SrTaIr (P4/nmm)

The starting structure is a calculated one from the Alexandria database (agm001048962).

We optimised the atoms and lattice with plane-wave r2SCAN in VASP, keeping the symmetry. We then ran the hybrid HSE06 (VASP) on the result. For comparison we relaxed it with PBEsol (VASP) and the machine-learned potential PET-MAD-S 1.6.

Computing times, on virtual CPUs of a shared Intel Xeon server
Method | k-points | One run
r2SCAN (VASP) | 8×8×5 | not given
r2SCAN (GPAW) | 8×8×5 | 2 min on 8 CPUs
PBEsol (VASP) | 8×8×5 | not given
MVS (VASP) | 8×8×5 | not given
HSE06 (VASP) | 8×8×6 | not given
PET-MAD-S 1.6 | n/a | under 1 s on 1 CPU
One run is the wall time to compute the 6-atom cell from scratch, at fixed geometry with those k-points, plus any analysis of its bands, orbitals and charges, which differs between methods. HSE06 (VASP) takes its exact exchange from every second k-point along each axis.

HSE06 tends to make a metal's bands too wide and its moments too large, so a GGA is often nearer to measurement. The density of states is a broadened average over interpolated bands, and can be 20% or more from the value at the Fermi level itself.

The crystal is tetragonal (P4/nmm). Its primitive cell in POSCAR format:
SrTaIr
1.0
4.5224 0 0
0 4.5224 0
0 0 7.5422
Sr Ta Ir
2 2 2
Direct
0.5 0 0.352
0 0.5 0.648
0 0 0
0.5 0.5 0
0.5 0 0.8371
0 0.5 0.1629

Property | Method and value
Formation energy (eV/atom) | r2SCAN gives −0.449, PBEsol gives −0.319, PET-MAD-S 1.6 gives −0.441
Volume per atom (Å³) | r2SCAN gives 25.71, PBEsol gives 24.93, PET-MAD-S 1.6 gives 25.65
Bulk modulus (GPa) | PBEsol gives 65, PET-MAD-S 1.6 gives 56
Density of states at E_F (states/eV per atom) | r2SCAN gives 0.68, HSE06 gives 0.50, PBEsol gives 0.73
Shear modulus (GPa) | PBEsol gives 33, PET-MAD-S 1.6 gives 31
Debye temperature from elasticity (K) | PBEsol gives 204, PET-MAD-S 1.6 gives 200
Highest phonon at Γ (cm⁻¹) | PBEsol gives 193, PET-MAD-S 1.6 gives 202

It has no band gap in r2SCAN. It has none in HSE06 either.

At 0 K, PBEsol finds no imaginary vibration at the zone centre.